Relaxed structures: Zn3V2O8

In Zn3V2O8, one Zn atom in 6 (site 2 of 2) was replaced by Ti, W or Ir. All runs used one cell of 26 atoms, in which the atoms and the lattice relaxed.

Ti substituting for Zn (site 2 of 2) in Zn3V2O8 (Cmce), 1 in 6, spin-polarized, relaxed in r2SCAN:
26
Lattice="-6.0895 0 0.0085 -3.0448 5.7973 0.0042 0.0113 0 -8.1912" pbc="T T T"
Zn -3.051 5.723 -8.167
O -4.402 1.382 -8.139
V -6.087 4.385 -7.267
O -5.979 2.826 -6.306
O -6.003 0.083 -6.158
O -3.114 0.083 -6.116
Ti -4.559 1.585 -6.137
Zn -1.514 1.591 -6.141
O -3.138 2.826 -5.968
V -3.031 4.385 -5.007
O -4.715 1.382 -4.135
O -1.391 1.385 -4.069
O -7.669 4.404 -4.082
O -4.476 4.444 -4.075
Zn -6.067 5.723 -4.107
V -6.095 1.429 -3.095
O -6.082 2.886 -2.197
O -3.052 0.034 -2.076
O -6.077 0.034 -2.007
Zn -7.609 4.21 -2.037
Zn -4.564 4.217 -2.041
O -3.046 2.886 -1.886
V -3.033 1.429 -0.988
O -1.648 1.385 -0.023
O -7.549 4.404 0.007
O -4.652 4.444 -0.008

Ti substituting for Zn (site 2 of 2) in Zn3V2O8 (Cmce), 1 in 6, spin-polarized, relaxed in PBEsol:
26
Lattice="-6.0472 0 0.0181 -3.0236 5.7756 0.0091 0.0242 0 -8.2272" pbc="T T T"
O -1.589 1.375 -8.218
O -7.446 4.395 -8.197
O -4.352 1.377 -8.148
V -6.028 4.363 -7.254
O -5.939 2.839 -6.32
O -5.957 0.045 -6.177
Ti -4.517 1.539 -6.157
Zn -1.494 1.599 -6.166
O -3.077 0.045 -6.137
O -3.095 2.839 -5.994
V -3.007 4.363 -5.059
O -4.683 1.377 -4.166
O -1.398 1.375 -4.114
O -7.635 4.395 -4.098
O -4.415 4.427 -4.095
Zn -6.016 5.742 -4.092
V -6.055 1.416 -3.113
O -6.039 2.885 -2.217
O -3.028 0.016 -2.081
O -6.031 0.016 -2.006
Zn -7.553 4.206 -2.034
Zn -4.529 4.202 -2.043
O -3.02 2.885 -1.869
V -3.003 1.416 -0.973
O -4.643 4.427 0.009
Zn -3.043 5.742 0.006

Ti substituting for Zn (site 2 of 2) in Zn3V2O8 (Cmce), 1 in 6, spin-polarized, relaxed in r2SCAN+D3(BJ)-ATM:
26
Lattice="-6.0692 0 0.0079 -3.0346 5.7833 0.0039 0.0105 0 -8.1721" pbc="T T T"
O -4.395 1.382 -8.124
Zn -3.041 5.713 -8.149
V -6.068 4.373 -7.252
O -5.962 2.823 -6.284
O -5.985 0.084 -6.141
O -3.103 0.084 -6.106
Ti -4.544 1.582 -6.123
Zn -1.509 1.587 -6.127
O -3.126 2.823 -5.962
V -3.02 4.373 -4.995
O -4.693 1.382 -4.123
O -1.393 1.385 -4.058
O -7.637 4.391 -4.074
O -4.467 4.429 -4.067
Zn -6.047 5.713 -4.098
V -6.076 1.426 -3.088
O -6.063 2.876 -2.181
O -3.042 0.03 -2.068
O -6.057 0.03 -2.006
Zn -7.584 4.2 -2.033
Zn -4.549 4.206 -2.037
O -3.036 2.876 -1.893
V -3.023 1.426 -0.987
O -1.636 1.385 -0.024
O -7.53 4.391 0.008
O -4.632 4.429 -0.007

W substituting for Zn (site 2 of 2) in Zn3V2O8 (Cmce), 1 in 6, spin-polarized, relaxed in r2SCAN:
26
Lattice="-6.1708 0 0.0056 -3.0854 5.83 0.0028 0.0089 0 -8.1791" pbc="T T T"
O -1.645 1.381 -8.176
O -7.658 4.456 -8.164
O -4.422 1.419 -8.08
V -6.193 4.424 -7.267
O -6.086 2.855 -6.313
O -6.095 0.086 -6.177
O -3.148 0.086 -6.083
W -4.621 1.571 -6.13
Zn -1.536 1.621 -6.133
O -3.157 2.855 -5.947
V -3.05 4.424 -4.993
O -4.821 1.419 -4.18
O -1.427 1.381 -4.089
O -7.756 4.456 -4.09
O -4.501 4.454 -4.068
Zn -6.092 5.719 -4.075
V -6.217 1.435 -3.088
O -6.181 2.913 -2.197
O -3.1 0.027 -2.085
O -6.152 0.027 -1.996
Zn -7.711 4.246 -2.038
Zn -4.626 4.182 -2.041
O -3.071 2.913 -1.885
V -3.035 1.435 -0.993
O -4.751 4.454 -0.013
Zn -3.16 5.719 -0.006

W substituting for Zn (site 2 of 2) in Zn3V2O8 (Cmce), 1 in 6, spin-polarized, relaxed in PBEsol (doubtful):
26
Lattice="-6.1004 0 0.0434 -3.0502 5.8228 0.0217 0.0588 0 -8.2245" pbc="T T T"
O -1.535 1.38 -8.16
O -7.505 4.452 -8.159
O -4.26 1.414 -8.088
V -6.071 4.407 -7.24
O -5.941 2.874 -6.318
O -5.961 0.032 -6.165
Zn -1.481 1.658 -6.158
O -3.101 0.032 -6.107
W -4.531 1.507 -6.136
O -3.122 2.874 -5.954
V -2.991 4.407 -5.032
O -4.802 1.414 -4.183
O -1.427 1.38 -4.155
O -7.658 4.452 -4.069
O -4.4 4.459 -4.067
Zn -5.995 5.757 -4.044
V -6.148 1.428 -3.075
O -6.101 2.918 -2.195
O -3.048 0.008 -2.08
O -6.073 0.008 -1.968
Zn -4.561 4.183 -2.024
Zn -7.611 4.265 -2.002
O -3.02 2.918 -1.852
V -2.973 1.428 -0.973
O -4.721 4.459 0.02
Zn -3.126 5.757 -0.003

W substituting for Zn (site 2 of 2) in Zn3V2O8 (Cmce), 1 in 6, spin-polarized, relaxed in r2SCAN+D3(BJ)-ATM:
26
Lattice="-6.1466 0 0.0058 -3.0733 5.8152 0.0029 0.0091 0 -8.1637" pbc="T T T"
O -4.417 1.414 -8.071
O -7.631 4.44 -8.149
V -6.167 4.412 -7.253
O -6.064 2.854 -6.291
O -6.074 0.087 -6.162
O -3.132 0.087 -6.075
W -4.603 1.567 -6.118
Zn -1.53 1.616 -6.121
O -3.142 2.854 -5.946
V -3.04 4.412 -4.984
O -4.789 1.414 -4.166
O -1.425 1.382 -4.081
O -7.722 4.44 -4.083
O -4.49 4.439 -4.062
Zn -6.071 5.714 -4.066
V -6.19 1.431 -3.081
O -6.154 2.901 -2.182
O -3.086 0.021 -2.077
O -6.13 0.021 -1.996
Zn -7.681 4.232 -2.034
Zn -4.608 4.178 -2.037
O -3.061 2.901 -1.891
V -3.025 1.431 -0.992
O -1.644 1.382 0.002
O -4.725 4.439 -0.011
Zn -3.144 5.714 -0.007

Ir substituting for Zn (site 2 of 2) in Zn3V2O8 (Cmce), 1 in 6, spin-polarized, relaxed in r2SCAN:
26
Lattice="-6.0625 0 0.0144 -3.0313 5.7709 0.0072 0.0197 0 -8.2565" pbc="T T T"
O -4.39 1.392 -8.195
V -6.036 4.34 -7.257
O -6.014 2.86 -6.297
O -6.024 0.037 -6.232
Ir -4.532 1.473 -6.182
Zn -1.501 1.576 -6.189
O -3.04 0.037 -6.131
O -3.05 2.86 -6.066
V -3.029 4.34 -5.106
O -4.675 1.392 -4.168
O -1.401 1.38 -4.11
O -7.685 4.4 -4.107
O -4.417 4.423 -4.112
Zn -6.043 5.724 -4.083
V -6.07 1.426 -3.14
O -6.05 2.888 -2.236
O -3.039 0.029 -2.077
Zn -4.542 4.208 -2.053
O -6.045 0.029 -2.03
Zn -7.573 4.194 -2.046
O -3.034 2.888 -1.87
V -3.014 1.426 -0.967
O -1.62 1.38 -0.011
O -7.462 4.4 0.015
O -4.667 4.423 0.006
Zn -3.041 5.724 -0.024

Ir substituting for Zn (site 2 of 2) in Zn3V2O8 (Cmce), 1 in 6, spin-polarized, relaxed in PBEsol:
26
Lattice="-6.043 0 0.0136 -3.0215 5.7628 0.0068 0.0185 0 -8.2488" pbc="T T T"
O -4.383 1.379 -8.181
O -1.583 1.377 -8.236
O -7.421 4.389 -8.213
O -4.637 4.417 -8.228
V -6.022 4.339 -7.243
O -5.972 2.855 -6.292
O -5.987 0.034 -6.229
Ir -4.518 1.468 -6.176
Zn -1.497 1.585 -6.183
O -3.05 0.034 -6.123
O -3.065 2.855 -6.06
V -3.015 4.339 -5.11
O -4.654 1.379 -4.172
O -1.411 1.377 -4.131
O -7.659 4.389 -4.126
O -4.399 4.417 -4.125
Zn -6.013 5.75 -4.065
V -6.054 1.419 -3.144
O -6.032 2.891 -2.245
O -3.029 0.007 -2.068
Zn -4.528 4.197 -2.052
O -6.026 0.007 -2.036
Zn -7.549 4.193 -2.045
O -3.023 2.891 -1.859
V -3.001 1.419 -0.96
Zn -3.043 5.75 -0.039

Ir substituting for Zn (site 2 of 2) in Zn3V2O8 (Cmce), 1 in 6, spin-polarized, relaxed in r2SCAN+D3(BJ)-ATM:
26
Lattice="-6.0426 0 0.0149 -3.0213 5.7585 0.0075 0.0204 0 -8.2395" pbc="T T T"
O -4.381 1.392 -8.181
V -6.015 4.329 -7.241
O -5.995 2.857 -6.275
O -6.006 0.037 -6.215
Ir -4.517 1.472 -6.168
Zn -1.495 1.571 -6.176
O -3.027 0.037 -6.122
O -3.039 2.857 -6.062
V -3.018 4.329 -5.096
O -4.652 1.392 -4.156
O -1.402 1.381 -4.101
O -7.654 4.388 -4.099
O -4.407 4.409 -4.104
Zn -6.021 5.716 -4.074
V -6.05 1.424 -3.132
O -6.03 2.879 -2.222
O -3.029 0.025 -2.069
O -6.024 0.025 -2.028
Zn -7.548 4.186 -2.041
Zn -4.527 4.2 -2.049
O -3.024 2.879 -1.875
V -3.004 1.424 -0.965
O -1.609 1.381 -0.011
O -7.442 4.388 0.016
O -4.646 4.409 0.006
Zn -3.032 5.716 -0.024
